Relaxed structures: Rb2CrCl4

Films of Rb2CrCl4 were cut with (001) or (100) faces. Each has the bulk's composition, and bare surfaces. The in-plane lattice was held at the bulk's, and all atoms relaxed.

Rb2CrCl4 (I4/mmm), spin-polarized, relaxed in vdW-DF-cx (SIESTA):
{"group": "I4/mmm", "cell": {"a": 4.969, "c": 15.984}, "sites": [["Cl", "4c", 0, 0.5, 0], ["Cl", "4e", 0, 0, 0.1531], ["Cr", "2a", 0, 0, 0], ["Rb", "4e", 0, 0, 0.3598]]}

The (001) surface of Rb2CrCl4 (I4/mmm), 7.9 Å film, spin-polarized, relaxed in r2SCAN (our DFT code):
7
Lattice="5.0359 0 0 0 5.0359 0 0 0 17.8269" pbc="T T F"
Cl 2.518 2.518 6.48
Rb 0 0 6.713
Cl 2.518 0 8.913
Cl 0 2.518 8.913
Cr 2.518 2.518 8.913
Rb 0 0 11.114
Cl 2.518 2.518 11.347

The (001) surface of Rb2CrCl4 (I4/mmm), 7.9 Å film, spin-polarized, relaxed in PBEsol (our DFT code):
7
Lattice="4.9509 0 0 0 4.9509 0 0 0 17.8269" pbc="T T F"
Cl 2.475 2.475 6.507
Rb 0 0 6.734
Cl 2.475 0 8.913
Cl 0 2.475 8.913
Cr 2.475 2.475 8.913
Rb 0 0 11.093
Cl 2.475 2.475 11.32

The (001) surface of Rb2CrCl4 (I4/mmm), 7.9 Å film, spin-polarized, relaxed in vdW-DF-cx (SIESTA):
7
Lattice="4.9693 0 0 0 4.9693 0 0 0 17.8269" pbc="T T F"
Cl 2.485 2.485 6.471
Rb 0 0 6.698
Cl 2.485 0 8.913
Cl 0 2.485 8.913
Cr 2.485 2.485 8.913
Rb 0 0 11.129
Cl 2.485 2.485 11.356

The (100) surface of Rb2CrCl4 (I4/mmm), 9.9 Å film, spin-polarized, relaxed in vdW-DF-cx (SIESTA):
28
Lattice="15.9853 0 0 0 4.9693 0 0 0 20.4263" pbc="T T F"
Cl 0 0 6.276
Cl 7.993 0 6.54
Rb 2.358 2.485 6.618
Rb 13.628 2.485 6.618
Cl 5.604 2.485 6.72
Cr 7.993 2.485 6.737
Cl 10.381 2.485 6.72
Cr 0 0 8.74
Cl 2.472 0 8.816
Cl 13.513 0 8.816
Cl 0 2.485 8.821
Rb 5.793 0 9.008
Rb 10.192 0 9.008
Cl 7.993 2.485 9.268
Cl 0 0 11.158
Rb 2.2 2.485 11.418
Rb 13.786 2.485 11.418
Cl 7.993 0 11.605
Cl 5.52 2.485 11.61
Cl 10.465 2.485 11.61
Cr 7.993 2.485 11.686
Cr 0 0 13.69
Cl 2.388 0 13.706
Cl 13.597 0 13.706
Rb 5.635 0 13.808
Rb 10.35 0 13.808
Cl 0 2.485 13.887
Cl 7.993 2.485 14.15
